Crystal record: WMoO4 (Pnc2)

This crystal was built from WTiO4 (Pnc2; itself made from TiO2 by substitution) by replacing Ti by Mo.

How was it computed?
We optimised the atoms and lattice with plane-wave PBEsol in VASP, keeping the symmetry. For comparison we relaxed it with the machine-learned potential SevenNet-0.

Computing times, on virtual CPUs of a shared server
Method | k-points | One run
PBEsol (VASP) | 7×8×6 | 3.1 min on 2 CPUs
SevenNet-0 | n/a | under 1 s on 1 CPU
One run is the wall time to compute the 12-atom cell from scratch, at fixed geometry with those k-points, plus any analysis of its bands, orbitals and charges, which differs between methods.

The density of states is a broadened average over interpolated bands, and can be 20% or more from the value at the Fermi level itself.

Where are the atoms?
The crystal is orthorhombic (Pnc2). Its primitive cell in extended XYZ format, in Å:
12
Lattice="4.7198 0 0 0 4.8414 0 0 0 5.6706" pbc="T T T"
O 3.09 1.231 3.661
O 4.02 3.633 4.854
O 0.7 1.209 4.854
O 1.63 3.611 3.661
O 0.7 1.212 2.019
O 1.63 3.652 0.826
O 3.09 1.19 0.826
O 4.02 3.629 2.019
Mo 2.36 0 5.048
Mo 2.36 2.421 2.212
W 0 2.421 3.439
W 0 0 0.604

What is known of its stability?
At 0 K, SevenNet-0 finds no imaginary vibration in a supercell of 48 atoms.

What does the calculation predict?
Property | Method and value
Formation energy (eV/atom) | PBEsol gives −2.024
Volume per atom (Å³) | PBEsol gives 10.80, SevenNet-0 gives 12.44
Bulk modulus (GPa) | SevenNet-0 gives 164
Density of states within 0.4 eV of E_F (states/eV per atom) | PBEsol gives 0.34

It has no band gap in PBEsol, and the states at the Fermi level are mainly Mo d, W d and O p.